Relaxed structures: Ag5O6I

In Ag5O6I, one Ag atom in 10 (9-fold site) was replaced by Cu, Zn or Hg. All runs used one cell of 24 atoms, in which the atoms and the lattice relaxed.

Cu substituting for Ag (9-fold site) in Ag5O6I (R-3c), 1 in 10, spin-polarized, relaxed in PBEsol (VASP):
{"group": "R3", "cell": {"a": 5.804, "c": 33.011}, "sites": [["Ag", "3a", 0, 0, 0.1414], ["Ag", "3a", 0, 0, 0.6483], ["Ag", "3a", 0, 0, 0.8491], ["Ag", "9b", 0.0291, 0.3346, 0.9157], ["Ag", "9b", 0.0567, 0.7036, 0.4167], ["Cu", "3a", 0, 0, 0.3107], ["I", "3a", 0, 0, 0.007], ["I", "3a", 0, 0, 0.5032], ["O", "9b", 0.0344, 0.6106, 0.6369], ["O", "9b", 0.0397, 0.4222, 0.1363], ["O", "9b", 0.0929, 0.7212, 0.2032], ["O", "9b", 0.0954, 0.3636, 0.7046]]}

Zn substituting for Ag (9-fold site) in Ag5O6I (R-3c), 1 in 10, relaxed in PBEsol (VASP):
{"group": "R3", "cell": {"a": 5.655, "c": 34.074}, "sites": [["Ag", "3a", 0, 0, 0.1506], ["Ag", "3a", 0, 0, 0.3702], ["Ag", "3a", 0, 0, 0.8523], ["Ag", "9b", 0.0072, 0.4041, 0.4195], ["Ag", "9b", 0.054, 0.6954, 0.9147], ["I", "3a", 0, 0, 0.499], ["I", "3a", 0, 0, 0.9953], ["O", "9b", 0.022, 0.5835, 0.1327], ["O", "9b", 0.0647, 0.3657, 0.6294], ["O", "9b", 0.0729, 0.7225, 0.6959], ["O", "9b", 0.1011, 0.3575, 0.1983], ["Zn", "3a", 0, 0, 0.661]]}

Hg substituting for Ag (9-fold site) in Ag5O6I (R-3c), 1 in 10, relaxed in PBEsol (VASP):
{"group": "R3", "cell": {"a": 5.843, "c": 32.89}, "sites": [["Ag", "3a", 0, 0, 0.1464], ["Ag", "3a", 0, 0, 0.3555], ["Ag", "3a", 0, 0, 0.8526], ["Ag", "9b", 0.0396, 0.3728, 0.4176], ["Ag", "9b", 0.0431, 0.6704, 0.9156], ["Hg", "3a", 0, 0, 0.6455], ["I", "3a", 0, 0, 0.0003], ["I", "3a", 0, 0, 0.5001], ["O", "9b", 0.0329, 0.4349, 0.6333], ["O", "9b", 0.0377, 0.6119, 0.1334], ["O", "9b", 0.0924, 0.3709, 0.2003], ["O", "9b", 0.1004, 0.7386, 0.6997]]}
